Computed properties of Ta4Zr3W (P4/mmm)

Ta4Zr3W was built from Ta4Nb3W (P4/mmm) by replacing Nb by Zr.

r2SCAN: meta-GGA DFT (VASP), gave the structure
PBEsol: plane-wave DFT (VASP), relaxed for itself
PET-OMAD-S: machine-learned potential, relaxed for itself

Computing times, on virtual CPUs of a shared Intel Xeon server
Method | k-points | One run
r2SCAN (VASP) | 12×12×3 | not given
r2SCAN (GPAW) | 12×12×3 | 4.7 min on 8 CPUs
PBEsol (VASP) | 12×12×3 | not given
r2SCAN-L (VASP) | 12×12×3 | not given
PET-OMAD-S | n/a | under 1 s on 1 CPU
One run is the wall time to compute the 8-atom cell from scratch, at fixed geometry with those k-points, plus any analysis of its bands, orbitals and charges, which differs between methods.

A machine-learned potential finds that this structure, once disturbed, distorts and gains at least 17 meV per atom. The density of states is a broadened average over interpolated bands, and can be 20% or more from the value at the Fermi level itself.

The crystal is tetragonal (P4/mmm). Its primitive cell in fractional coordinates:
a, b, c = 3.302, 3.302, 14.307 Å; α, β, γ = 90°, 90°, 90°
Zr 0.5 0.5 0
Zr 0.5 0.5 0.2578
Zr 0.5 0.5 0.7422
Ta 0 0 0.127
Ta 0 0 0.873
Ta 0 0 0.3933
Ta 0 0 0.6067
W 0.5 0.5 0.5

Formation energy (eV/atom): r2SCAN gives 0.159, PBEsol gives 0.130, PET-OMAD-S gives 0.102
Volume per atom (Å³): r2SCAN gives 19.49, PBEsol gives 18.85, PET-OMAD-S gives 18.83
Bulk modulus (GPa): PET-OMAD-S gives 132
Density of states at E_F (states/eV per atom): r2SCAN gives 1.51, PBEsol gives 1.54

It has no band gap in r2SCAN, and the states at the Fermi level are mainly Ta d and Zr d.

At 0 K, PET-OMAD-S finds it unstable, with imaginary vibration in a supercell of 32 atoms (down to 58i cm⁻¹). In r2SCAN it is unstable against its elements.